Crystal record: InGaAl4As6 (C222)

This crystal was built from GaAl2As3 (I-4m2; itself made from AlAs by substitution) by replacing 50% of the Ga by In in an ordered pattern.

PBEsol: plane-wave DFT (VASP), gave the structure
HSE06@PBE: hybrid DFT (GPAW), at the PBEsol geometry
PET-OMat-S: machine-learned potential, relaxed for itself

Computing times, on virtual CPUs of a shared Intel Xeon server
Method | k-points | One run
PBEsol (VASP) | 4×4×4 | not given
r2SCAN (GPAW) | 4×4×4 | 5.6 min on 4 CPUs
HSE06@PBE (GPAW) | 2×2×2 | 74 s on 2 CPUs
PET-OMat-S | n/a | under 1 s on 1 CPU
One run is the wall time to compute the 12-atom cell from scratch, at fixed geometry with those k-points, plus any analysis of its bands, orbitals and charges, which differs between methods.

data_InGaAl4As6
_symmetry_space_group_name_H-M 'C222'
_symmetry_Int_Tables_number 21
_cell_length_a 5.751
_cell_length_b 17.18
_cell_length_c 5.751
_cell_angle_alpha 90
_cell_angle_beta 90
_cell_angle_gamma 90
loop_
_atom_site_label
_atom_site_fract_x
_atom_site_fract_y
_atom_site_fract_z
Al1 0 0.3327 0
Al2 0 0.1693 0.5
In1 0 0 0
Ga1 0 0.5 0.5
As1 0.2607 0.0875 0.7376
As2 0.25 0.25 0.2452

At 0 K, PBEsol finds no imaginary vibration at the zone centre, though local-orbital rev-vdW-DF2 in the program CP2K finds it unstable, with imaginary vibration at the zone centre (down to 68i cm⁻¹).

Method | Band gap (eV) | Formation energy (eV/atom) | Volume per atom (Å³) | Bulk modulus (GPa)
PBEsol | 1.14 | −0.367 | 23.67 | 69
HSE06@PBE | 1.97 | n/a | n/a | n/a
PET-OMat-S | n/a | −0.406 | 24.49 | 62

In PBEsol the gap is direct in this ordered cell; the valence edge is mainly As p.